Relaxed structures: Tl2PBi

Shear strain was applied to Tl2PBi between [001] and [110]. The strain is the decrease of the right angle between them, in hundredths of a radian. Only the atoms relaxed in the strained cells.

Tl2PBi (I-42d), +1.5% shear strain between [001] and [110], relaxed in r2SCAN (VASP):
{"group": "Cc", "cell": {"a": 9.201, "b": 9.201, "c": 7.807, "beta": 125.24}, "sites": [["Bi", "4a", 0.3733, 0.3772, 0.5], ["P", "4a", 0.375, 0.1253, 0], ["Tl", "4a", 0.0234, 0.1474, 0.7528], ["Tl", "4a", 0.4783, 0.1051, 0.7472]]}

Tl2PBi (I-42d), +1.5% shear strain between [001] and [110], relaxed in PBEsol (VASP):
{"group": "Cc", "cell": {"a": 9.144, "b": 9.144, "c": 7.75, "beta": 125.29}, "sites": [["Bi", "4a", 0.3733, 0.377, 0.5], ["P", "4a", 0.3749, 0.1255, 0], ["Tl", "4a", 0.0237, 0.1474, 0.7525], ["Tl", "4a", 0.4781, 0.1045, 0.7474]]}

Tl2PBi (I-42d), +3% shear strain between [001] and [110], relaxed in r2SCAN (VASP):
{"group": "Cc", "cell": {"a": 9.202, "b": 9.201, "c": 7.751, "beta": 124.67}, "sites": [["Bi", "4a", 0.3717, 0.3795, 0.5], ["P", "4a", 0.3749, 0.1255, 0], ["Tl", "4a", 0.0255, 0.1487, 0.7555], ["Tl", "4a", 0.4778, 0.1065, 0.7444]]}

Tl2PBi (I-42d), +3% shear strain between [001] and [110], relaxed in PBEsol (VASP):
{"group": "Cc", "cell": {"a": 9.145, "b": 9.144, "c": 7.694, "beta": 124.72}, "sites": [["Bi", "4a", 0.3715, 0.3796, 0.5001], ["P", "4a", 0.3748, 0.1258, 0.0001], ["Tl", "4a", 0.0261, 0.1488, 0.7553], ["Tl", "4a", 0.4777, 0.1059, 0.7444]]}

Tl2PBi (I-42d), +4.5% shear strain between [001] and [110], relaxed in r2SCAN (VASP):
{"group": "Cc", "cell": {"a": 9.203, "b": 9.201, "c": 7.695, "beta": 124.1}, "sites": [["Bi", "4a", 0.3696, 0.3844, 0.4996], ["P", "4a", 0.3754, 0.1249, 0.0003], ["Tl", "4a", 0.0288, 0.1523, 0.7605], ["Tl", "4a", 0.4762, 0.1101, 0.7396]]}

Tl2PBi (I-42d), +4.5% shear strain between [001] and [110], relaxed in PBEsol (VASP):
{"group": "Cc", "cell": {"a": 9.146, "b": 9.144, "c": 7.639, "beta": 124.15}, "sites": [["Bi", "4a", 0.3691, 0.386, 0.4996], ["P", "4a", 0.3755, 0.1246, 0.0004], ["Tl", "4a", 0.0297, 0.1536, 0.7613], ["Tl", "4a", 0.4757, 0.1107, 0.7388]]}
